Relaxed structures: MgZn2S3

In MgZn2S3, one Zn atom in 16 (site 3 of 4) was replaced by Al or In. All runs used one cell of 48 atoms, in which the atoms and the lattice relaxed.

MgZn2S3 (R3m), relaxed in PBE:
{"group": "R3m", "cell": {"a": 3.908, "c": 57.533}, "sites": [["Mg", "3a", 0, 0, 0.4445], ["Mg", "3a", 0, 0, 0.6112], ["S", "3a", 0, 0, 0.1805], ["S", "3a", 0, 0, 0.4015], ["S", "3a", 0, 0, 0.5682], ["S", "3a", 0, 0, 0.6805], ["S", "3a", 0, 0, 0.7931], ["S", "3a", 0, 0, 0.9596], ["Zn", "3a", 0, 0, 0.0006], ["Zn", "3a", 0, 0, 0.2215], ["Zn", "3a", 0, 0, 0.7214], ["Zn", "3a", 0, 0, 0.8341]]}

Al substituting for Zn (site 3 of 4) in MgZn2S3 (R3m), 1 in 16, relaxed in PBE:
{"group": "R3m", "cell": {"a": 7.854, "c": 57.495}, "sites": [["Al", "3a", 0, 0, 0.9986], ["Mg", "3a", 0, 0, 0.3898], ["Mg", "3a", 0, 0, 0.5558], ["Mg", "9b", 0.0001, 0.5001, 0.5552], ["Mg", "9b", 0.0022, 0.5011, 0.3891], ["S", "3a", 0, 0, 0.0388], ["S", "3a", 0, 0, 0.207], ["S", "3a", 0, 0, 0.3193], ["S", "3a", 0, 0, 0.4323], ["S", "3a", 0, 0, 0.5993], ["S", "3a", 0, 0, 0.8194], ["S", "9b", 0.0002, 0.5001, 0.8196], ["S", "9b", 0.0008, 0.5004, 0.2071], ["S", "9b", 0.0014, 0.5007, 0.0407], ["S", "9b", 0.1669, 0.3338, 0.9318], ["S", "9b", 0.1673, 0.3346, 0.7651], ["S", "9b", 0.1699, 0.3398, 0.6532], ["Zn", "3a", 0, 0, 0.1658], ["Zn", "3a", 0, 0, 0.2779], ["Zn", "3a", 0, 0, 0.7783], ["Zn", "9b", 0, 0.5, 0.1658], ["Zn", "9b", 0.0002, 0.5001, 0.7786], ["Zn", "9b", 0.0056, 0.5028, 0.9999], ["Zn", "9b", 0.1679, 0.3357, 0.6109]]}

In substituting for Zn (site 3 of 4) in MgZn2S3 (R3m), 1 in 16, spin-polarized, relaxed in PBE:
{"group": "R3m", "cell": {"a": 7.865, "c": 57.912}, "sites": [["In", "3a", 0, 0, 0.0004], ["Mg", "3a", 0, 0, 0.3889], ["Mg", "3a", 0, 0, 0.554], ["Mg", "9b", 0.0079, 0.504, 0.3904], ["Mg", "9b", 0.1671, 0.3342, 0.8885], ["S", "3a", 0, 0, 0.0459], ["S", "3a", 0, 0, 0.2067], ["S", "3a", 0, 0, 0.3196], ["S", "3a", 0, 0, 0.4318], ["S", "3a", 0, 0, 0.5964], ["S", "3a", 0, 0, 0.8202], ["S", "9b", 0.0029, 0.5015, 0.4329], ["S", "9b", 0.0242, 0.5121, 0.3177], ["S", "9b", 0.1669, 0.3339, 0.1529], ["S", "9b", 0.1671, 0.3342, 0.3736], ["S", "9b", 0.1671, 0.3342, 0.9315], ["S", "9b", 0.1676, 0.3352, 0.5401], ["Zn", "3a", 0, 0, 0.1658], ["Zn", "3a", 0, 0, 0.2784], ["Zn", "3a", 0, 0, 0.7797], ["Zn", "9b", 0.0001, 0.5, 0.1659], ["Zn", "9b", 0.0006, 0.5003, 0.9994], ["Zn", "9b", 0.004, 0.502, 0.2768], ["Zn", "9b", 0.1671, 0.3341, 0.1121]]}
